Sn2InSbTe5 (Cmc21)

The starting structure is a calculated one from the Alexandria database (agm005155472).

How was it computed?
The geometry is from rVV10 (our DFT code, 420 eV cutoff) under symmetry constraints. Single-point runs followed with the hybrid HSE06 (VASP) and r2SCAN+rVV10 (VASP).

Computing times, on virtual CPUs of a shared AMD EPYC server
Method | k-points | One run
rVV10 (our DFT code) | 5×5×2 | 2.7 min on 2 CPUs
r2SCAN+rVV10 (VASP) | 5×5×2 | not given
r2SCAN-L (VASP) | 5×5×2 | not given
HSE12s (VASP) | 3×3×1 | not given
HSE06 (VASP) | 3×3×1 | not given
One run is the wall time to compute the 18-atom cell from scratch, at fixed geometry with those k-points, plus any analysis of its bands, orbitals and charges, which differs between methods.

Spin-orbit coupling is left out of the properties listed below, though the crystal holds Sb and Te. The geometry comes from the rVV10 functional, which tends to make lattice constants too large, by up to about 3%.

Where are the atoms?
data_Sn2InSbTe5
_symmetry_space_group_name_H-M 'Cmc21'
_symmetry_Int_Tables_number 36
_cell_length_a 4.421
_cell_length_b 19.754
_cell_length_c 14.208
_cell_angle_alpha 90
_cell_angle_beta 90
_cell_angle_gamma 90
loop_
_atom_site_label
_atom_site_fract_x
_atom_site_fract_y
_atom_site_fract_z
In1 0 0.0537 0.0009
Sn1 0 0.6354 0.2598
Sn2 0 0.378 0.1135
Sb1 0 0.2967 0.4046
Te1 0 0.0198 0.6691
Te2 0 0.1446 0.4102
Te3 0 0.1944 0.0584
Te4 0 0.2085 0.7457
Te5 0 0.464 0.3774

In has 4 Te at 2.80 to 2.90 Å; Sb has 6 Te at 3.01 to 3.33 Å.

What does the calculation predict?
Property | Method and value
Band gap (eV) | rVV10 gives 0.72, HSE06 gives 1.12, r2SCAN+rVV10 gives 0.86
Formation energy (eV/atom) | rVV10 gives −0.213
Volume per atom (Å³) | rVV10 gives 34.46
Harmonic-mean electron mass (m_e) | r2SCAN+rVV10 gives 0.263
Harmonic-mean hole mass (m_e) | rVV10 gives 0.33, r2SCAN+rVV10 gives 0.34

In rVV10 the gap is indirect; the valence edge is mainly Te p.